Relaxed structures: Mg2AgCd

Hydrostatic pressure was applied to Mg2AgCd. The atoms and the lattice relaxed at each pressure.

Mg2AgCd (Fm-3m), relaxed in PBEsol (VASP):
{"group": "Fm-3m", "cell": {"a": 6.713}, "sites": [["Ag", "4b", 0, 0, 0.5], ["Cd", "4a", 0, 0, 0], ["Mg", "8c", 0.25, 0.25, 0.25]]}

Mg2AgCd (Fm-3m), relaxed in revPBE+D3(BJ) (Quantum ESPRESSO):
{"group": "Fm-3m", "cell": {"a": 6.626}, "sites": [["Ag", "4b", 0, 0, 0.5], ["Cd", "4a", 0, 0, 0], ["Mg", "8c", 0.25, 0.25, 0.25]]}

Mg2AgCd (Fm-3m), relaxed in r2SCAN (VASP):
{"group": "Fm-3m", "cell": {"a": 6.747}, "sites": [["Ag", "4b", 0, 0, 0.5], ["Cd", "4a", 0, 0, 0], ["Mg", "8c", 0.25, 0.25, 0.25]]}

Mg2AgCd (Fm-3m), relaxed in WC (SIESTA):
{"group": "Fm-3m", "cell": {"a": 6.726}, "sites": [["Ag", "4b", 0, 0, 0.5], ["Cd", "4a", 0, 0, 0], ["Mg", "8c", 0.25, 0.25, 0.25]]}

Mg2AgCd (Fm-3m), at 2 GPa, relaxed in PBEsol (VASP):
{"group": "Fm-3m", "cell": {"a": 6.647}, "sites": [["Ag", "4b", 0, 0, 0.5], ["Cd", "4a", 0, 0, 0], ["Mg", "8c", 0.25, 0.25, 0.25]]}

Mg2AgCd (Fm-3m), at 2 GPa, relaxed in revPBE+D3(BJ) (Quantum ESPRESSO):
{"group": "Fm-3m", "cell": {"a": 6.564}, "sites": [["Ag", "4b", 0, 0, 0.5], ["Cd", "4a", 0, 0, 0], ["Mg", "8c", 0.25, 0.25, 0.25]]}

Mg2AgCd (Fm-3m), at 2 GPa, relaxed in WC (SIESTA):
{"group": "Fm-3m", "cell": {"a": 6.656}, "sites": [["Ag", "4b", 0, 0, 0.5], ["Cd", "4a", 0, 0, 0], ["Mg", "8c", 0.25, 0.25, 0.25]]}

Mg2AgCd (Fm-3m), at 4 GPa, relaxed in PBEsol (VASP):
{"group": "Fm-3m", "cell": {"a": 6.589}, "sites": [["Ag", "4b", 0, 0, 0.5], ["Cd", "4a", 0, 0, 0], ["Mg", "8c", 0.25, 0.25, 0.25]]}

Mg2AgCd (Fm-3m), at 4 GPa, relaxed in revPBE+D3(BJ) (Quantum ESPRESSO):
{"group": "Fm-3m", "cell": {"a": 6.511}, "sites": [["Ag", "4b", 0, 0, 0.5], ["Cd", "4a", 0, 0, 0], ["Mg", "8c", 0.25, 0.25, 0.25]]}

Mg2AgCd (Fm-3m), at 4 GPa, relaxed in WC (SIESTA):
{"group": "Fm-3m", "cell": {"a": 6.605}, "sites": [["Ag", "4b", 0, 0, 0.5], ["Cd", "4a", 0, 0, 0], ["Mg", "8c", 0.25, 0.25, 0.25]]}

Mg2AgCd (Fm-3m), at 8 GPa, relaxed in PBEsol (VASP):
{"group": "Fm-3m", "cell": {"a": 6.491}, "sites": [["Ag", "4b", 0, 0, 0.5], ["Cd", "4a", 0, 0, 0], ["Mg", "8c", 0.25, 0.25, 0.25]]}

Mg2AgCd (Fm-3m), at 8 GPa, relaxed in revPBE+D3(BJ) (Quantum ESPRESSO):
{"group": "Fm-3m", "cell": {"a": 6.419}, "sites": [["Ag", "4b", 0, 0, 0.5], ["Cd", "4a", 0, 0, 0], ["Mg", "8c", 0.25, 0.25, 0.25]]}

Mg2AgCd (Fm-3m), at 8 GPa, relaxed in r2SCAN (VASP):
{"group": "Fm-3m", "cell": {"a": 6.521}, "sites": [["Ag", "4b", 0, 0, 0.5], ["Cd", "4a", 0, 0, 0], ["Mg", "8c", 0.25, 0.25, 0.25]]}

Mg2AgCd (Fm-3m), at 8 GPa, relaxed in WC (SIESTA):
{"group": "Fm-3m", "cell": {"a": 6.505}, "sites": [["Ag", "4b", 0, 0, 0.5], ["Cd", "4a", 0, 0, 0], ["Mg", "8c", 0.25, 0.25, 0.25]]}
